Relaxed structures: Ba2PbSnO6

Biaxial strain was applied to Ba2PbSnO6 in the (001) plane. Positive strain is tensile. The atoms and the rest of the lattice relaxed, so that the only stress is the imposed one.

Ba2PbSnO6 (P4/mmm), -3% biaxial strain in the (001) plane, relaxed in PBE (VASP):
{"group": "P4/mmm", "cell": {"a": 4.146, "c": 8.713}, "sites": [["Ba", "2h", 0.5, 0.5, 0.2435], ["O", "2e", 0, 0.5, 0.5], ["O", "2f", 0, 0.5, 0], ["O", "2g", 0, 0, 0.2407], ["Pb", "1b", 0, 0, 0.5], ["Sn", "1a", 0, 0, 0]]}

Ba2PbSnO6 (P4/mmm), -1.5% biaxial strain in the (001) plane, relaxed in PBE (VASP):
{"group": "P4/mmm", "cell": {"a": 4.21, "c": 8.632}, "sites": [["Ba", "2h", 0.5, 0.5, 0.2439], ["O", "2e", 0, 0.5, 0.5], ["O", "2f", 0, 0.5, 0], ["O", "2g", 0, 0, 0.2408], ["Pb", "1b", 0, 0, 0.5], ["Sn", "1a", 0, 0, 0]]}

Ba2PbSnO6 (P4/mmm), +1.5% biaxial strain in the (001) plane, relaxed in PBE (VASP):
{"group": "P4/mmm", "cell": {"a": 4.338, "c": 8.498}, "sites": [["Ba", "2h", 0.5, 0.5, 0.2443], ["O", "2e", 0, 0.5, 0.5], ["O", "2f", 0, 0.5, 0], ["O", "2g", 0, 0, 0.2407], ["Pb", "1b", 0, 0, 0.5], ["Sn", "1a", 0, 0, 0]]}

Ba2PbSnO6 (P4/mmm), +3% biaxial strain in the (001) plane, relaxed in PBE (VASP):
{"group": "P4/mmm", "cell": {"a": 4.402, "c": 8.44}, "sites": [["Ba", "2h", 0.5, 0.5, 0.2445], ["O", "2e", 0, 0.5, 0.5], ["O", "2f", 0, 0.5, 0], ["O", "2g", 0, 0, 0.2407], ["Pb", "1b", 0, 0, 0.5], ["Sn", "1a", 0, 0, 0]]}

Ba2PbSnO6 (P4/mmm), +3% biaxial strain in the (001) plane, other dimensions held, relaxed in PBE (VASP):
{"group": "P4/mmm", "cell": {"a": 4.402, "c": 8.562}, "sites": [["Ba", "2h", 0.5, 0.5, 0.2438], ["O", "2e", 0, 0.5, 0.5], ["O", "2f", 0, 0.5, 0], ["O", "2g", 0, 0, 0.2398], ["Pb", "1b", 0, 0, 0.5], ["Sn", "1a", 0, 0, 0]]}
